Computed properties of Sr4As2N (I4/mmm)

This crystal was built from Sr4Au2N (I4/mmm) by replacing Au by As.

How was it computed?
We optimised the atoms and lattice with plane-wave r2SCAN in our DFT code, keeping the symmetry. We then ran the hybrid HSE06 (our DFT code) on the result. For comparison we relaxed it with PBEsol (our DFT code) and the machine-learned potential PET-OMat-S.

Computing times, on virtual CPUs of a shared AMD EPYC server
Method | k-points | One run
r2SCAN (our DFT code) | 7×7×7 | 38 s on 1 CPU
PBEsol (our DFT code) | 7×7×7 | 26 s on 1 CPU
mTASK (VASP) | 7×7×7 | not given
r2SCAN+SOC (our DFT code) | 7×7×7 | 90 s on 1 CPU
HISS (our DFT code) | 6×6×6 | 34 s on 6 CPUs
HSE06 (our DFT code) | 6×6×6 | 34 s on 6 CPUs
PET-OMat-S | n/a | under 1 s on 1 CPU
One run is the wall time to compute the 7-atom cell from scratch, at fixed geometry with those k-points, plus any analysis of its bands, orbitals and charges, which differs between methods.

HSE06 tends to make a metal's bands too wide and its moments too large, so a GGA is often nearer to measurement. The density of states is a broadened average over interpolated bands, and can be 20% or more from the value at the Fermi level itself. A review of the runs doubts the density of states, as the average over energy may be far from the value at the Fermi level itself, and can even change the other way.

Where are the atoms?
The crystal is tetragonal, I4/mmm (No. 139), with a = 4.943 Å, c = 16.192 Å. Its sites are N 2a (0, 0, 0); Sr 4c (0, 1/2, 0), 4e (0, 0, 0.1698); As 4e (0, 0, 0.3639).

What does the calculation predict?
Property | r2SCAN | HSE06 | PBEsol | PET-OMat-S
Formation energy (eV/atom) | −1.111 | n/a | −0.943 | −0.920
Volume per atom (Å³) | 28.26 | n/a | 27.39 | 28.77
Bulk modulus (GPa) | n/a | n/a | 46 | 43
Density of states at E_F (states/eV per atom) | 0.68 | 0.53 | 0.70 | n/a
Shear modulus (GPa) | n/a | n/a | 25 | 22
Debye temperature from elasticity (K) | n/a | n/a | 258 | 245
Highest phonon at Γ (cm⁻¹) | n/a | n/a | 390 | 370

It has no band gap in r2SCAN, and the states at the Fermi level are mainly As p and N p. It has none in HISS or HSE06 either.

What is known of its stability?
At 0 K, r2SCAN finds no imaginary vibration in a supercell of 56 atoms, though PET-OMat-S finds a vibration that is very soft or unstable.